Relaxed structures: NbWCN

One point defect at a time was put into NbWCN: N vacancy (next to 1 Nb and 5 W); W vacancy (site 2 of 2); O interstitial. The perfect cell has 24 atoms. Its lattice was held, and the atoms relaxed.

NbWCN (Cm), relaxed in r2SCAN:
{"group": "Cm", "cell": {"a": 7.642, "b": 2.941, "c": 7.655, "beta": 96.62}, "sites": [["C", "2a", 0.4164, 0, 0.9271], ["C", "2a", 0.4207, 0.5, 0.4111], ["N", "2a", 0.1639, 0.5, 0.6589], ["N", "2a", 0.1658, 0, 0.1702], ["Nb", "2a", 0.1253, 0, 0.8764], ["Nb", "2a", 0.374, 0, 0.6228], ["W", "2a", 0.1237, 0.5, 0.3744], ["W", "2a", 0.377, 0.5, 0.1258]]}

NbWCN (Cm), relaxed in PBEsol:
{"group": "Cm", "cell": {"a": 7.603, "b": 2.924, "c": 7.614, "beta": 96.64}, "sites": [["C", "2a", 0.4166, 0, 0.9262], ["C", "2a", 0.4202, 0.5, 0.4117], ["N", "2a", 0.1638, 0.5, 0.6593], ["N", "2a", 0.166, 0, 0.1698], ["Nb", "2a", 0.1255, 0, 0.8761], ["Nb", "2a", 0.3738, 0, 0.6231], ["W", "2a", 0.124, 0.5, 0.3745], ["W", "2a", 0.3769, 0.5, 0.1259]]}

A neutral N vacancy (next to 1 Nb and 5 W) in NbWCN (Cm), 24-atom cell, relaxed in r2SCAN:
23
Lattice="3.8205 -4.412 0.0737 -3.8205 -4.412 -0.0737 1.029 0 -7.5855" pbc="T T T"
C 1.562 -7.374 -7.043
C 1.585 -4.412 -7.029
C 1.562 -1.45 -7.043
Nb -0.061 -5.881 -6.669
Nb -0.061 -2.943 -6.669
Nb 3.742 -4.412 -6.618
N -0.568 -7.342 -5.027
N -0.569 -4.412 -5.019
N -0.568 -1.482 -5.027
Nb 1.602 -7.355 -4.704
Nb 1.62 -4.412 -4.691
Nb 1.602 -1.469 -4.704
C -2.788 -4.412 -3.177
C 1.048 -5.871 -3.091
C 1.048 -2.953 -3.091
W -0.551 -4.412 -2.85
W -0.536 -7.335 -2.848
W -0.536 -1.489 -2.848
N -1.096 -5.893 -1.313
N -1.096 -2.931 -1.313
W -2.73 -4.412 -1.024
W 1.053 -5.916 -0.928
W 1.053 -2.908 -0.928

A neutral N vacancy (next to 1 Nb and 5 W) in NbWCN (Cm), 24-atom cell, relaxed in PBEsol:
23
Lattice="3.8006 -4.3867 0.0728 -3.8006 -4.3867 -0.0728 1.0246 0 -7.545" pbc="T T T"
C 1.554 -7.329 -6.999
C 1.575 -4.387 -6.986
C 1.554 -1.444 -6.999
Nb -0.062 -5.847 -6.631
Nb 3.724 -4.387 -6.582
Nb -0.062 -2.927 -6.631
N -0.564 -7.3 -5.002
N -0.564 -4.387 -4.995
N -0.564 -1.474 -5.002
Nb 1.596 -7.312 -4.681
Nb 1.613 -4.387 -4.67
Nb 1.596 -1.461 -4.681
C -2.771 -4.387 -3.162
C 1.044 -5.838 -3.081
C 1.044 -2.936 -3.081
W -0.536 -7.296 -2.832
W -0.551 -4.387 -2.837
W -0.536 -1.477 -2.832
N -1.09 -5.861 -1.302
N -1.09 -2.913 -1.302
W -2.716 -4.387 -1.017
W 1.051 -5.879 -0.925
W 1.051 -2.895 -0.925

A neutral W vacancy (site 2 of 2) in NbWCN (Cm), 24-atom cell, relaxed in r2SCAN:
23
Lattice="3.8205 -4.412 0.0737 -3.8205 -4.412 -0.0737 1.029 0 -7.5855" pbc="T T T"
C 1.61 -7.359 -7.032
C 1.584 -4.412 -7.044
C 1.61 -1.465 -7.032
Nb -0.061 -5.899 -6.685
Nb -0.061 -2.925 -6.685
Nb 3.752 -4.412 -6.589
N -0.599 -4.412 -5.203
N 3.224 -5.879 -4.932
N 3.224 -2.945 -4.932
Nb 1.621 -7.406 -4.694
Nb 1.621 -1.418 -4.694
Nb 1.481 -4.412 -4.608
C -2.909 -4.412 -3.211
C 1.139 -6.014 -3.094
C 1.139 -2.81 -3.094
W -0.537 -7.342 -2.847
W -0.537 -1.482 -2.847
N -1.131 -5.976 -1.234
N 2.743 -4.412 -1.234
N -1.131 -2.848 -1.234
W -2.679 -4.412 -1.071
W 1.07 -5.898 -0.945
W 1.07 -2.926 -0.945

A neutral W vacancy (site 2 of 2) in NbWCN (Cm), 24-atom cell, relaxed in PBEsol:
23
Lattice="3.8006 -4.3867 0.0728 -3.8006 -4.3867 -0.0728 1.0246 0 -7.545" pbc="T T T"
C 1.6 -7.319 -6.989
C 1.575 -4.387 -6.991
C 1.6 -1.454 -6.989
Nb -0.06 -5.866 -6.645
Nb -0.06 -2.907 -6.645
Nb 3.736 -4.387 -6.549
N -0.598 -4.387 -5.177
N 3.208 -5.842 -4.912
N 3.208 -2.931 -4.912
Nb 1.618 -7.362 -4.67
Nb 1.618 -1.411 -4.67
Nb 1.482 -4.387 -4.596
C -2.887 -4.387 -3.199
C 1.129 -5.974 -3.081
C 1.129 -2.799 -3.081
W -0.538 -7.295 -2.834
W -0.538 -1.479 -2.834
N -1.125 -5.939 -1.227
N 2.728 -4.387 -1.222
N -1.125 -2.835 -1.227
W -2.664 -4.387 -1.064
W 1.065 -5.857 -0.942
W 1.065 -2.916 -0.942

A neutral O interstitial in NbWCN (Cm), 24-atom cell, relaxed in r2SCAN:
25
Lattice="3.8205 -4.412 0.0737 -3.8205 -4.412 -0.0737 1.029 0 -7.5855" pbc="T T T"
C 1.571 -7.403 -7.043
C 1.565 -1.375 -7.037
O 1.677 -3.675 -6.917
C 1.704 -5.021 -6.821
Nb -0.109 -5.97 -6.669
Nb -0.126 -2.845 -6.653
Nb 3.755 -4.435 -6.582
N -0.569 -4.434 -5.03
N -0.558 -1.501 -4.988
N 3.24 -2.973 -4.933
Nb 1.599 -7.381 -4.702
Nb 1.604 -4.465 -4.691
Nb 1.6 -1.467 -4.706
C -2.774 -4.418 -3.192
C 1.023 -5.896 -3.143
C 1.015 -2.939 -3.147
W -0.57 -7.369 -2.872
W -0.565 -4.419 -2.86
W -0.565 -1.475 -2.868
N -1.094 -5.884 -1.337
N -1.089 -2.946 -1.33
N 2.707 -4.417 -1.248
W 1.077 -5.985 -0.987
W -2.754 -4.4 -1.034
W 1.087 -2.796 -1.044

A neutral O interstitial in NbWCN (Cm), 24-atom cell, relaxed in PBEsol:
25
Lattice="3.8006 -4.3867 0.0728 -3.8006 -4.3867 -0.0728 1.0246 0 -7.545" pbc="T T T"
C 1.56 -7.357 -6.999
C 1.551 -1.373 -6.997
C 1.694 -5.003 -6.78
O 1.69 -3.651 -6.842
Nb -0.113 -5.936 -6.635
Nb -0.123 -2.834 -6.62
Nb 3.734 -4.404 -6.547
N -0.571 -7.335 -4.977
N -0.568 -4.407 -5.008
N -0.553 -1.49 -4.967
Nb 1.594 -7.334 -4.682
Nb 1.598 -4.432 -4.672
Nb 1.594 -1.457 -4.685
C -2.757 -4.392 -3.18
C 1.021 -5.861 -3.133
C 1.014 -2.921 -3.135
W -0.569 -7.326 -2.856
W -0.563 -1.466 -2.853
W -0.564 -4.394 -2.849
N -1.093 -5.852 -1.329
N -1.086 -2.934 -1.321
N 2.692 -4.394 -1.243
W 1.072 -5.946 -0.986
W -2.74 -4.377 -1.031
W 1.077 -2.794 -1.034
